Relaxed structures: MoRuAl4

Films of MoRuAl4 with (100) faces were cut to different thicknesses. Each has the bulk's composition, and bare surfaces. Indices refer to the conventional cell of the ordered crystal (Cmmm). On the tetragonal axes of the simpler crystal in which Mo and Ru aren't told apart, (100) is of the type {110}. The in-plane lattice was held at the bulk's, and all atoms relaxed.

The (100) surface of MoRuAl4 (Cmmm), 4.5 Å film, relaxed in PBE (VASP):
12
Lattice="8.5323 0 0 0 4.5635 0 0 0 15.2737" pbc="T T F"
Al 2.75 2.282 6.304
Al 5.783 2.282 6.304
Al 1.443 0 6.353
Al 7.089 0 6.353
Mo 4.266 0 6.702
Ru 0 2.282 6.88
Ru 4.266 2.282 8.394
Mo 0 0 8.572
Al 2.823 0 8.921
Al 5.71 0 8.921
Al 1.516 2.282 8.97
Al 7.016 2.282 8.97

The (100) surface of MoRuAl4 (Cmmm), 6.8 Å film, relaxed in PBE (VASP):
18
Lattice="8.5323 0 0 0 4.5635 0 0 0 17.5474" pbc="T T F"
Mo 4.266 0 6.435
Al 1.428 0 6.517
Al 7.105 0 6.517
Al 2.876 2.282 6.518
Al 5.656 2.282 6.518
Ru 0 2.282 6.719
Mo 0 0 8.774
Al 2.952 0 8.774
Al 5.581 0 8.774
Al 1.426 2.282 8.774
Ru 4.266 2.282 8.774
Al 7.106 2.282 8.774
Ru 0 2.282 10.828
Al 1.428 0 11.03
Al 7.105 0 11.03
Al 2.876 2.282 11.029
Al 5.656 2.282 11.029
Mo 4.266 0 11.112

The (100) surface of MoRuAl4 (Cmmm), 9.1 Å film, relaxed in PBE (VASP):
24
Lattice="8.5323 0 0 0 4.5635 0 0 0 19.8211" pbc="T T F"
Mo 4.266 0 6.418
Al 1.405 0 6.494
Al 7.128 0 6.494
Al 2.847 2.282 6.559
Al 5.686 2.282 6.559
Ru 0 2.282 6.715
Al 2.92 0 8.731
Al 5.612 0 8.731
Mo 0 0 8.774
Al 1.368 2.282 8.834
Ru 4.266 2.282 8.794
Al 7.164 2.282 8.834
Mo 4.266 0 11.047
Ru 0 2.282 11.027
Al 2.898 2.282 10.987
Al 5.634 2.282 10.987
Al 1.346 0 11.09
Al 7.187 0 11.09
Ru 4.266 2.282 13.106
Al 2.862 0 13.327
Al 5.671 0 13.327
Al 1.419 2.282 13.262
Al 7.113 2.282 13.262
Mo 0 0 13.403
